Relaxed structures from a DFT study of Al on Zn's site in ZnTe (F-43m)

They can include metastable forms and reference structures, such as a clean host or a free molecule. Learned potentials proposed many of the starting structures, and made any amorphous part.

A periodic cell (AlTe27Zn26, net moment 1 μB), relaxed in DD-RSH-CAM:
54
Lattice="9.1221 0 -9.1221 0 9.1221 -9.1221 9.1221 9.1221 0" pbc="T T T"
Zn 15.179 15.21 -18.186
Te 10.509 10.494 -16.843
Te 13.637 13.627 -16.73
Te 16.597 16.721 -16.553
Zn 9.1 6.076 -15.153
Zn 12.114 9.115 -15.237
Zn 9.109 12.104 -15.246
Zn 15.183 12.149 -15.195
Zn 12.146 15.179 -15.203
Te 10.632 7.6 -13.663
Te 13.655 10.602 -13.694
Te 10.618 13.628 -13.712
Te 16.715 13.64 -13.662
Te 13.675 16.672 -13.675
Te 7.592 10.666 -13.645
Zn 12.155 12.152 -12.168
Zn 9.166 15.213 -12.166
Zn 6.085 6.064 -12.144
Zn 12.171 6.101 -12.139
Zn 9.112 9.13 -12.146
Zn 15.208 9.134 -12.141
Zn 6.11 12.228 -12.12
Te 10.805 16.718 -10.75
Te 10.641 4.562 -10.628
Te 7.594 7.593 -10.635
Te 13.69 7.61 -10.612
Te 10.634 10.644 -10.628
Te 16.745 10.637 -10.6
Te 4.587 10.666 -10.635
Te 13.69 13.641 -10.637
Te 7.627 13.749 -10.601
Al 9.005 17.95 -9.227
Zn 6.083 3.041 -9.088
Zn 3.08 6.074 -9.127
Zn 9.118 6.088 -9.11
Zn 6.084 9.129 -9.116
Zn 12.156 9.133 -9.102
Zn 9.12 12.179 -9.109
Te 7.6 4.562 -7.585
Te 4.568 7.6 -7.595
Te 10.639 7.597 -7.588
Te 7.603 10.644 -7.594
Te 13.661 10.659 -7.579
Te 10.623 13.729 -7.606
Zn 3.02 3.09 -6.083
Zn 6.092 6.102 -6.056
Zn 9.126 9.133 -6.07
Zn 6 0.054 -5.977
Te 10.649 10.656 -4.564
Te 4.562 4.575 -4.546
Te 7.618 7.61 -4.534
Zn 3.132 0.054 -3.104
Zn 0.016 3.038 -3.02
Zn 2.983 2.982 0

A periodic cell (AlTe27Zn26, net moment 1 μB), relaxed in r2SCAN+rVV10:
54
Lattice="9.1221 0 -9.1221 0 9.1221 -9.1221 9.1221 9.1221 0" pbc="T T T"
Zn 15.19 15.223 -18.196
Te 10.567 10.547 -16.808
Te 13.659 13.65 -16.724
Te 16.616 16.711 -16.55
Zn 15.197 12.165 -15.197
Zn 12.155 15.19 -15.2
Zn 9.119 6.076 -15.15
Te 10.641 7.606 -13.666
Te 13.667 10.622 -13.698
Te 10.633 13.64 -13.707
Te 16.721 13.66 -13.668
Te 13.681 16.677 -13.667
Te 7.596 10.663 -13.65
Zn 9.161 3.084 -12.153
Zn 3.139 9.168 -12.21
Zn 12.165 12.161 -12.167
Zn 9.17 15.209 -12.164
Zn 6.095 6.069 -12.141
Zn 12.184 6.121 -12.141
Zn 9.119 9.135 -12.149
Zn 15.213 9.159 -12.143
Zn 6.116 12.221 -12.115
Te 10.821 16.697 -10.74
Te 10.657 4.582 -10.622
Te 7.603 7.597 -10.635
Te 13.695 7.625 -10.611
Te 10.641 10.65 -10.632
Te 4.598 10.66 -10.627
Te 16.722 10.706 -10.634
Te 7.63 13.742 -10.6
Te 13.695 13.653 -10.639
Al 9.016 18.005 -9.229
Zn 6.071 3.071 -9.072
Zn 3.091 6.058 -9.107
Zn 9.123 6.097 -9.103
Zn 6.098 9.122 -9.105
Zn 12.159 9.149 -9.097
Zn 9.129 12.182 -9.106
Te 7.606 4.575 -7.58
Te 4.579 7.592 -7.589
Te 10.644 7.605 -7.586
Te 7.61 10.648 -7.592
Te 13.672 10.662 -7.567
Te 10.639 13.711 -7.586
Zn 9.104 3.007 -6.109
Zn 3.033 3.082 -6.059
Zn 3.015 9.118 -6.105
Zn 9.133 9.143 -6.063
Zn 6.008 0.037 -5.978
Zn 6.1 6.11 -6.034
Te 4.571 4.581 -4.532
Te 7.627 7.621 -4.525
Te 10.658 10.655 -4.545
Zn 3.021 3.018 -0.011
